Relaxed structures: Si4GeC3

The amount of N in Si4GeC3 was varied, by putting it in place of one Ge atom in cells of 64 and 32 atoms. In each cell the atoms and the lattice relaxed.

N substituting for Ge in Si4GeC3 (P-43m), 12.5% N, relaxed in PBE (Quantum ESPRESSO):
{"group": "P-43m", "cell": {"a": 9.279}, "sites": [["C", "12i", 0.0011, 0.2423, 0.7577], ["C", "12i", 0.2493, 0.2493, 0.5001], ["Ge", "1b", 0.5, 0.5, 0.5], ["Ge", "3c", 0, 0.5, 0.5], ["Ge", "3d", 0, 0, 0.5], ["N", "1a", 0, 0, 0], ["Si", "4e", 0.1216, 0.1216, 0.1216], ["Si", "4e", 0.3633, 0.3633, 0.6367], ["Si", "12i", 0.1363, 0.1363, 0.6373], ["Si", "12i", 0.1367, 0.3603, 0.3603]]}

N substituting for Ge in Si4GeC3 (P-43m), 25% N, relaxed in PBE (Quantum ESPRESSO):
{"group": "I-43m", "cell": {"a": 9.185}, "sites": [["C", "24g", 0.0006, 0.2429, 0.7571], ["Ge", "6b", 0, 0, 0.5], ["N", "2a", 0, 0, 0], ["Si", "8c", 0.1219, 0.1219, 0.1219], ["Si", "24g", 0.1378, 0.3596, 0.3596]]}
